Relaxed structures: Ag2CuTiS4

In Ag2CuTiS4, one Ti atom in 4 was replaced by Sc, V or Cr. All runs used one cell of 32 atoms, in which the atoms and the lattice relaxed.

Ag2CuTiS4 (I-42m), relaxed in HSE06:
{"group": "I-42m", "cell": {"a": 5.49, "c": 11.408}, "sites": [["Ag", "4d", 0, 0.5, 0.25], ["Cu", "2a", 0, 0, 0], ["S", "8i", 0.2459, 0.2459, 0.6068], ["Ti", "2b", 0, 0, 0.5]]}

Sc substituting for Ti in Ag2CuTiS4 (I-42m), 1 in 4, relaxed in r2SCAN:
{"group": "I-4m2", "cell": {"a": 7.751, "c": 22.768}, "sites": [["Ag", "16j", 0.2446, 0.2484, 0.6255], ["Cu", "4e", 0, 0, 0.2484], ["Cu", "4f", 0, 0.5, 0.0024], ["S", "8i", 0, 0.2487, 0.3022], ["S", "8i", 0, 0.2514, 0.5526], ["S", "8i", 0, 0.2522, 0.804], ["S", "8i", 0, 0.2619, 0.0593], ["Sc", "2a", 0, 0, 0], ["Ti", "2b", 0, 0, 0.5], ["Ti", "2c", 0, 0.5, 0.25], ["Ti", "2d", 0, 0.5, 0.75]]}

Sc substituting for Ti in Ag2CuTiS4 (I-42m), 1 in 4, relaxed in PBEsol:
{"group": "I-4m2", "cell": {"a": 7.685, "c": 22.305}, "sites": [["Ag", "16j", 0.2436, 0.2484, 0.6257], ["Cu", "4e", 0, 0, 0.2482], ["Cu", "4f", 0, 0.5, 0.0022], ["S", "8i", 0, 0.247, 0.3029], ["S", "8i", 0, 0.2505, 0.8047], ["S", "8i", 0, 0.2532, 0.5533], ["S", "8i", 0, 0.2629, 0.0602], ["Sc", "2a", 0, 0, 0], ["Ti", "2b", 0, 0, 0.5], ["Ti", "2c", 0, 0.5, 0.25], ["Ti", "2d", 0, 0.5, 0.75]]}

Sc substituting for Ti in Ag2CuTiS4 (I-42m), 1 in 4, relaxed in HSE06:
{"group": "I-4m2", "cell": {"a": 7.834, "c": 22.644}, "sites": [["Ag", "16j", 0.2465, 0.2474, 0.6252], ["Cu", "4e", 0, 0, 0.2482], ["Cu", "4f", 0, 0.5, 0.0026], ["S", "8i", 0, 0.2476, 0.5521], ["S", "8i", 0, 0.2518, 0.3016], ["S", "8i", 0, 0.2556, 0.8036], ["S", "8i", 0, 0.2596, 0.0583], ["Sc", "2a", 0, 0, 0], ["Ti", "2b", 0, 0, 0.5], ["Ti", "2c", 0, 0.5, 0.25], ["Ti", "2d", 0, 0.5, 0.75]]}

V substituting for Ti in Ag2CuTiS4 (I-42m), 1 in 4, relaxed in r2SCAN:
{"group": "I-4m2", "cell": {"a": 7.668, "c": 22.868}, "sites": [["Ag", "16j", 0.2484, 0.2498, 0.8752], ["Cu", "4e", 0, 0, 0.2514], ["Cu", "4f", 0, 0.5, 0.0004], ["S", "8i", 0, 0.2389, 0.0516], ["S", "8i", 0, 0.2493, 0.8036], ["S", "8i", 0, 0.25, 0.5537], ["S", "8i", 0, 0.2523, 0.305], ["Ti", "2b", 0, 0, 0.5], ["Ti", "2c", 0, 0.5, 0.25], ["Ti", "2d", 0, 0.5, 0.75], ["V", "2a", 0, 0, 0]]}

V substituting for Ti in Ag2CuTiS4 (I-42m), 1 in 4, relaxed in PBEsol:
{"group": "I-4m2", "cell": {"a": 7.605, "c": 22.384}, "sites": [["Ag", "16j", 0.2484, 0.2497, 0.8754], ["Cu", "4e", 0, 0, 0.2515], ["Cu", "4f", 0, 0.5, 0.0012], ["S", "8i", 0, 0.2407, 0.0525], ["S", "8i", 0, 0.2477, 0.8044], ["S", "8i", 0, 0.2507, 0.3059], ["S", "8i", 0, 0.2521, 0.5542], ["Ti", "2b", 0, 0, 0.5], ["Ti", "2c", 0, 0.5, 0.25], ["Ti", "2d", 0, 0.5, 0.75], ["V", "2a", 0, 0, 0]]}

V substituting for Ti in Ag2CuTiS4 (I-42m), 1 in 4, relaxed in HSE06:
{"group": "I-4m2", "cell": {"a": 7.72, "c": 22.935}, "sites": [["Ag", "16j", 0.248, 0.2518, 0.6252], ["Cu", "4e", 0, 0, 0.2515], ["Cu", "4f", 0, 0.5, 0.5003], ["S", "8i", 0, 0.2337, 0.0514], ["S", "8i", 0, 0.2465, 0.5533], ["S", "8i", 0, 0.2527, 0.8032], ["S", "8i", 0, 0.2558, 0.3047], ["Ti", "2b", 0, 0, 0.5], ["Ti", "2c", 0, 0.5, 0.25], ["Ti", "2d", 0, 0.5, 0.75], ["V", "2a", 0, 0, 0]]}

Cr substituting for Ti in Ag2CuTiS4 (I-42m), 1 in 4, relaxed in r2SCAN:
{"group": "I-4m2", "cell": {"a": 7.635, "c": 22.912}, "sites": [["Ag", "16j", 0.2469, 0.2487, 0.8755], ["Cr", "2a", 0, 0, 0], ["Cu", "4e", 0, 0, 0.2527], ["Cu", "4f", 0, 0.5, 0.0013], ["S", "8i", 0, 0.2326, 0.0504], ["S", "8i", 0, 0.2481, 0.8035], ["S", "8i", 0, 0.2512, 0.5535], ["S", "8i", 0, 0.2535, 0.3061], ["Ti", "2b", 0, 0, 0.5], ["Ti", "2c", 0, 0.5, 0.25], ["Ti", "2d", 0, 0.5, 0.75]]}

Cr substituting for Ti in Ag2CuTiS4 (I-42m), 1 in 4, relaxed in PBEsol:
{"group": "I-4m2", "cell": {"a": 7.573, "c": 22.427}, "sites": [["Ag", "16j", 0.247, 0.2491, 0.8757], ["Cr", "2a", 0, 0, 0], ["Cu", "4e", 0, 0, 0.2528], ["Cu", "4f", 0, 0.5, 0.0025], ["S", "8i", 0, 0.2343, 0.0515], ["S", "8i", 0, 0.2464, 0.8043], ["S", "8i", 0, 0.2519, 0.307], ["S", "8i", 0, 0.2535, 0.5539], ["Ti", "2b", 0, 0, 0.5], ["Ti", "2c", 0, 0.5, 0.25], ["Ti", "2d", 0, 0.5, 0.75]]}

Cr substituting for Ti in Ag2CuTiS4 (I-42m), 1 in 4, relaxed in HSE06:
{"group": "I-4m2", "cell": {"a": 7.7, "c": 22.978}, "sites": [["Ag", "16j", 0.2463, 0.2536, 0.6254], ["Cr", "2a", 0, 0, 0], ["Cu", "4e", 0, 0, 0.253], ["Cu", "4f", 0, 0.5, 0.5006], ["S", "8i", 0, 0.2253, 0.0501], ["S", "8i", 0, 0.2474, 0.5531], ["S", "8i", 0, 0.2514, 0.8029], ["S", "8i", 0, 0.2574, 0.3058], ["Ti", "2b", 0, 0, 0.5], ["Ti", "2c", 0, 0.5, 0.25], ["Ti", "2d", 0, 0.5, 0.75]]}
